Computed properties of Pb3TiO5 (I4/mcm)

Pb3TiO5 was built from Ba3TiO5 (I4/mcm) by replacing Ba by Pb.

GPAW relaxed the cell in PBEsol, with GPAW's PBE PAW data sets, plane waves to 800 eV, Gaussian smearing of 0.02 eV. That geometry also served for the hybrid HSE06 (VASP) and PBE+U (Quantum ESPRESSO; U = 3 eV on Ti 3d with atomic projectors).

Computing times, on virtual CPUs of a shared server
Method | k-points | One run
PBEsol (GPAW) | 4×4×4 | 6.7 min on 8 CPUs
PBE+U (Quantum ESPRESSO) | 4×4×4 | not given
HSE06 (VASP) | 2×2×2 | not given
One run is the wall time to compute the 18-atom cell from scratch, at fixed geometry with those k-points, plus any analysis of its bands, orbitals and charges, which differs between methods.

A machine-learned potential finds that this structure, once disturbed, distorts and gains at least 67 meV per atom. The HSE06 k-mesh misses a band edge, which was reached by a step of 0.10 eV along the PBEsol bands. Spin-orbit coupling is left out of the properties listed below, though the crystal holds Pb. In PBEsol, the conduction edge lies off the points of symmetry and was only roughly located, which at times puts the electron mass 10% or more off.

data_Pb3TiO5
_symmetry_space_group_name_H-M 'I4/mcm'
_symmetry_Int_Tables_number 140
_cell_length_a 6.911
_cell_length_b 6.911
_cell_length_c 11.526
_cell_angle_alpha 90
_cell_angle_beta 90
_cell_angle_gamma 90
loop_
_atom_site_label
_atom_site_fract_x
_atom_site_fract_y
_atom_site_fract_z
O1 0.3491 0.1509 0.158
O2 0 0 0
Ti1 0 0.5 0.25
Pb1 0 0 0.25
Pb2 0.1955 0.3045 0

Property | Method and value
Band gap (eV) | PBEsol gives 1.57, HSE06 gives 2.61, PBE+U gives 1.71
Formation energy (eV/atom) | PBEsol gives −1.687
Volume per atom (Å³) | PBEsol gives 15.29
Harmonic-mean electron mass (m_e) | PBEsol gives 0.854
Harmonic-mean hole mass (m_e) | PBEsol gives 0.52

In PBEsol the gap is nearly direct; the valence edge is mainly O p and Pb s; the conduction edge is mainly Ti d and Pb p.

At 0 K, the machine-learned potential MACE-MPA-0 finds it unstable, with imaginary vibration at the zone centre (down to 155i cm⁻¹).